Al3B5As8 (Pmm2)

Al3B5As8 was modelled from Al3B5N8 (Pmm2; itself made from BN by substitution) by replacing N by As.

How was it computed?
We optimised the atoms and lattice with plane-wave rev-vdW-DF2 in Quantum ESPRESSO, keeping the symmetry. We then ran the hybrid HSE06 (VASP) and r2SCAN (VASP) on the result.

Computing times, on virtual CPUs of a shared server
Method | k-points | One run
rev-vdW-DF2 (Quantum ESPRESSO) | 4×4×5 | 2.7 min on 6 CPUs
r2SCAN (VASP) | 4×4×5 | not given
HSE06 (VASP) | 2×2×3 | not given
One run is the wall time to compute the 16-atom cell from scratch, at fixed geometry with those k-points, plus any analysis of its bands, orbitals and charges, which differs between methods.

A machine-learned potential finds that this structure, once disturbed, distorts and gains at least 378 meV per atom.

Where are the atoms?
The crystal is orthorhombic (Pmm2). Its primitive cell in POSCAR format:
Al3B5As8
1.0
7.2466 0 0
0 7.2519 0
0 0 6.4266
B As Al
5 8 3
Direct
0.5 0.5 0.6804
0.7488 0 0.4928
0.7374 0.5 0.1741
0.2512 0 0.4928
0.2626 0.5 0.1741
0 0 0.6294
0.7247 0.5 0.8586
0.5 0 0.6274
0.2753 0.5 0.8586
0.7491 0 0.1945
0.5 0.5 0.3532
0.2509 0 0.1945
0 0.5 0.2973
0 0 0.9882
0 0.5 0.6657
0.5 0 0.9852

Al has 3 As at 2.25 to 2.37 Å; B has 3 As at 1.92 to 2.10 Å.

What does the calculation predict?
Property | Method and value
Band gap (eV) | rev-vdW-DF2 gives 0.63, HSE06 gives 1.09, r2SCAN gives 0.85
Formation energy (eV/atom) | rev-vdW-DF2 gives 0.427
Volume per atom (Å³) | rev-vdW-DF2 gives 21.11

In rev-vdW-DF2 the gap is indirect; the valence edge is mainly As p; the conduction edge is mainly B p.

What is known of its stability?
In rev-vdW-DF2 it is unstable against its elements.